Computed properties of LiAuMoSe4 (I-4)

This crystal was derived from LiAgMoO4 (I-4) by replacing Ag by Na, then replacing O by Se, then replacing Na by Au.

Method
We optimised the atoms and lattice with plane-wave r2SCAN in our DFT code, keeping the symmetry. We then ran the hybrid HSE06 (our DFT code) on the result. For comparison we relaxed it with PBEsol (VASP) and the machine-learned potential MACE-MPA-0.

Computing times, on virtual CPUs of a shared AMD EPYC server
Method | k-points | One run
r2SCAN (our DFT code) | 5×5×5 | 53 s on 1 CPU
PBEsol (VASP) | 5×5×5 | not given
r2SCAN+rVV10 (VASP) | 5×5×5 | not given
OFR2 (VASP) | 5×5×5 | not given
PBEsol0 (our DFT code) | 3×3×3 | 59 s on 1 CPU
HSE06 (our DFT code) | 3×3×3 | 46 s on 1 CPU
MACE-MPA-0 | n/a | under 1 s on 1 CPU
One run is the wall time to compute the 7-atom cell from scratch, at fixed geometry with those k-points, plus any analysis of its bands, orbitals and charges, which differs between methods.

A machine-learned potential finds that this structure, once disturbed, distorts and gains at least 13 meV per atom.

Structure
The crystal is tetragonal, I-4 (No. 82), with a = 5.866 Å, c = 11.104 Å. Its sites are Li 2a (0, 0, 0); Se 8g (0.264, 0.238, 0.3633); Mo 2d (1/2, 0, 1/4); Au 2b (0, 0, 1/2). Li has 4 Se at 2.57 Å; Mo has 4 Se at 2.33 Å; Au has 4 Se at 2.58 Å.

Stability
At 0 K, PBEsol finds a vibration that is very soft or unstable.

Properties
Property | Method and value
Band gap (eV) | r2SCAN gives 0.00, HSE06 gives 0.32, PBEsol gives 0.00
Formation energy (eV/atom) | r2SCAN gives −0.434, PBEsol gives −0.285, MACE-MPA-0 gives −0.387
Volume per atom (Å³) | r2SCAN gives 27.30, PBEsol gives 25.96, MACE-MPA-0 gives 29.01
Highest TO phonon at Γ (cm⁻¹) | PBEsol gives 328, MACE-MPA-0 gives 307

It has no band gap in r2SCAN. The hybrid PBEsol0 in our DFT code disagrees on the band gap, giving 0.84 eV.